Relaxed structures: MgPd2Zn

The Mg and Zn atoms of MgPd2Zn were arranged in different patterns on the sites that they share. All patterns used one cell of 16 atoms with 8 of these sites, and the atoms and the lattice relaxed.

MgPd2Zn (Fm-3m), relaxed in r2SCAN:
{"group": "Fm-3m", "cell": {"a": 6.167}, "sites": [["Mg", "4a", 0, 0, 0], ["Pd", "8c", 0.25, 0.25, 0.25], ["Zn", "4b", 0, 0, 0.5]]}

MgPd2Zn (Fm-3m), relaxed in r2SCAN+SOC:
{"group": "Fm-3m", "cell": {"a": 6.166}, "sites": [["Mg", "4a", 0, 0, 0], ["Pd", "8c", 0.25, 0.25, 0.25], ["Zn", "4b", 0, 0, 0.5]]}

MgPd2Zn (P4/mmm), P4/mmm order with 67% unlike pairs, relaxed in r2SCAN:
{"group": "P4/mmm", "cell": {"a": 4.154, "c": 3.391}, "sites": [["Mg", "1a", 0, 0, 0], ["Pd", "2e", 0, 0.5, 0.5], ["Zn", "1c", 0.5, 0.5, 0]]}

MgPd2Zn (P4/mmm), P4/mmm order with 67% unlike pairs, relaxed in PBEsol:
{"group": "P4/mmm", "cell": {"a": 4.096, "c": 3.444}, "sites": [["Mg", "1a", 0, 0, 0], ["Pd", "2e", 0, 0.5, 0.5], ["Zn", "1c", 0.5, 0.5, 0]]}

MgPd2Zn (P4/mmm), P4/mmm order with 67% unlike pairs, relaxed in r2SCAN+SOC:
{"group": "P4/mmm", "cell": {"a": 4.145, "c": 3.407}, "sites": [["Mg", "1a", 0, 0, 0], ["Pd", "2e", 0, 0.5, 0.5], ["Zn", "1c", 0.5, 0.5, 0]]}

MgPd2Zn (Pm-3m), unstable to distortion according to a learned potential, relaxed in PBEsol:
{"group": "Pm-3m", "cell": {"a": 6.149}, "sites": [["Mg", "1a", 0, 0, 0], ["Mg", "3d", 0, 0, 0.5], ["Pd", "8g", 0.2567, 0.2567, 0.2567], ["Zn", "1b", 0.5, 0.5, 0.5], ["Zn", "3c", 0, 0.5, 0.5]]}

MgPd2Zn (Pm-3m), unstable to distortion according to a learned potential, relaxed in r2SCAN+SOC:
{"group": "Pm-3m", "cell": {"a": 6.177}, "sites": [["Mg", "1a", 0, 0, 0], ["Mg", "3d", 0, 0, 0.5], ["Pd", "8g", 0.2564, 0.2564, 0.2564], ["Zn", "1b", 0.5, 0.5, 0.5], ["Zn", "3c", 0, 0.5, 0.5]]}

MgPd2Zn (P4/mmm), P4/mmm order with 33% unlike pairs, relaxed in r2SCAN:
{"group": "P4/mmm", "cell": {"a": 3.092, "c": 6.176}, "sites": [["Mg", "1a", 0, 0, 0], ["Pd", "2h", 0.5, 0.5, 0.2628], ["Zn", "1b", 0, 0, 0.5]]}

MgPd2Zn (P4/mmm), P4/mmm order with 33% unlike pairs, relaxed in PBEsol:
{"group": "P4/mmm", "cell": {"a": 3.073, "c": 6.164}, "sites": [["Mg", "1a", 0, 0, 0], ["Pd", "2h", 0.5, 0.5, 0.2636], ["Zn", "1b", 0, 0, 0.5]]}

MgPd2Zn (P4/mmm), P4/mmm order with 33% unlike pairs, relaxed in r2SCAN+SOC:
{"group": "P4/mmm", "cell": {"a": 3.098, "c": 6.145}, "sites": [["Mg", "1a", 0, 0, 0], ["Pd", "2h", 0.5, 0.5, 0.2627], ["Zn", "1b", 0, 0, 0.5]]}
